Ti3TeS5 (Cm)

This crystal was modelled from MoSe2 (R3m) by replacing Mo by Ti, then replacing Se by Te, then replacing 83.3% of the Te by S in an ordered pattern.

How was it computed?
Structure relaxed by rVV10 in a DFT program. Relaxed separately: r2SCAN+D3(BJ) and the hybrid HSE06+D3(BJ).

Computing times, on virtual CPUs of a shared AMD EPYC server
Method | k-points | One run
rVV10 | 6×6×5 | 61 s on 1 CPU
r2SCAN+D3(BJ) | 6×6×5 | 57 s on 1 CPU
HSE06+D3(BJ) | 6×6×5 | 2.1 min on 4 CPUs
One run is the wall time to compute the 9-atom cell from scratch, at fixed geometry with those k-points, plus any analysis of its bands, orbitals and charges, which differs between methods.

Spin-orbit coupling is left out of the properties listed below, though the crystal holds Te. The formation energy's elemental references include the S8 molecule. HSE06+D3(BJ): In tests on layered crystals, this functional made a layer's own lattice about 1% too small, and put the layers about 3% too close. The density of states is a broadened average over interpolated bands, and can be 20% or more from the value at the Fermi level itself. The geometry comes from the rVV10 functional, which tends to make lattice constants too large, by up to about 3%.

Where are the atoms?
The crystal is monoclinic (Cm). Its primitive cell in extended XYZ format, in Å:
9
Lattice="-5.1479 -2.9759 -0.0508 -5.1446 2.9702 -0.1016 1.6274 -0.9396 -6.2041" pbc="T T T"
S -3.542 0.062 -4.922
S -6.979 0.044 -4.756
S -5.248 -2.898 -4.705
S -1.705 0.978 -1.486
S -3.417 -1.987 -1.486
Te -5.1 0.962 -1.966
Ti -3.524 -3.838 -6.201
Ti -1.737 -0.98 -6.112
Ti -5.303 -0.979 -6.252

What is known of its stability?
At 0 K, rVV10 finds no imaginary vibration at the zone centre.

What does the calculation predict?
Band gap (eV): rVV10 gives 0.00, r2SCAN+D3(BJ) gives 0.19
Formation energy (eV/atom): rVV10 gives −1.175, r2SCAN+D3(BJ) gives −1.312, HSE06+D3(BJ) gives −1.315
Volume per atom (Å³): rVV10 gives 21.20, r2SCAN+D3(BJ) gives 20.67, HSE06+D3(BJ) gives 19.34
Bulk modulus (GPa): rVV10 gives 41, r2SCAN+D3(BJ) gives 40
Density of states within 0.4 eV of E_F (states/eV per atom): rVV10 gives 0.63

It has no band gap in rVV10, and the states at the Fermi level are mainly Ti d.